Co4Ag4AlCu (P-1)

Co4Ag4AlCu was built from Co2Ag2Cu (C2/m; itself made from Ag by substitution) by replacing 50% of the Cu by Al in an ordered pattern.

Our DFT code relaxed the cell in PBEsol, with our DFT code's soft PAW datasets, plane waves to 420 eV, Gaussian smearing of 0.1 eV. A copy was also relaxed with the hybrid HSE06 (our DFT code) and the machine-learned potential MACE-MPA-0.

Computing times, on virtual CPUs of a shared AMD EPYC server
Method | k-points | One run
PBEsol (our DFT code) | 7×6×5 | 95 s on 2 CPUs
TM (VASP) | 7×6×5 | not given
r2SCAN (our DFT code) | 7×6×5 | 2 min on 2 CPUs
HSE06 (our DFT code) | 7×6×5 | 2.6 min on 16 CPUs
HSEsol (our DFT code) | 7×6×5 | 2.8 min on 12 CPUs
MACE-MPA-0 | n/a | under 1 s on 1 CPU
PBEsol+DMFT (w2dynamics) | 8×8×6 | not given
One run is the wall time to compute the 10-atom cell from scratch, at fixed geometry with those k-points, plus any analysis of its bands, orbitals and charges, which differs between methods. DMFT's k-points and times are for primitive cells, which can have fewer atoms, and one run covers its bands and all the iterations of its loop.

HSE06 tends to make a metal's bands too wide and its moments too large, so a GGA is often nearer to measurement. Bulk Co4Ag4AlCu was computed with parallel spins. At its relaxed geometry under PBEsol, the lower of two antiparallel starts ends within 15 meV per magnetic atom, so the true order is left open.

The crystal is triclinic (P-1). Its primitive cell in fractional coordinates:
a, b, c = 4.664, 5.406, 5.821 Å; α, β, γ = 76.57°, 103.42°, 106.86°
Co 0.3974 0.8921 0.8366
Co 0.3999 0.3889 0.8396
Co 0.6026 0.1079 0.1634
Co 0.6001 0.6111 0.1604
Al 0 0 0
Cu 0 0.5 0
Ag 0.2085 0.7029 0.3941
Ag 0.2103 0.2049 0.3944
Ag 0.7915 0.2971 0.6059
Ag 0.7897 0.7951 0.6056

Property | Method and value
Formation energy (eV/atom) | PBEsol gives 0.196, MACE-MPA-0 gives 0.178
Spin moment per atom (μB) | PBEsol gives 0.59, HSE06 gives 0.80
Volume per atom (Å³) | PBEsol gives 13.44, MACE-MPA-0 gives 14.31
Bulk modulus (GPa) | PBEsol gives 147, MACE-MPA-0 gives 112

It has no band gap in PBEsol, and the states at the Fermi level are mainly Co d. It has none in HSE06 or HSEsol either. Dynamical mean-field theory (PBEsol+DMFT in w2dynamics; U = 7.3 eV and J = 0.88 eV on Co d) describes the paramagnet at 600 K. Such results depend on U and J. The paramagnet is a Fermi liquid. It has a mass enhancement of 2.7 and unscreened d moments of up to 1.0 μB.

At 0 K, PBEsol finds no imaginary vibration at the zone centre. In PBEsol it is unstable against its elements.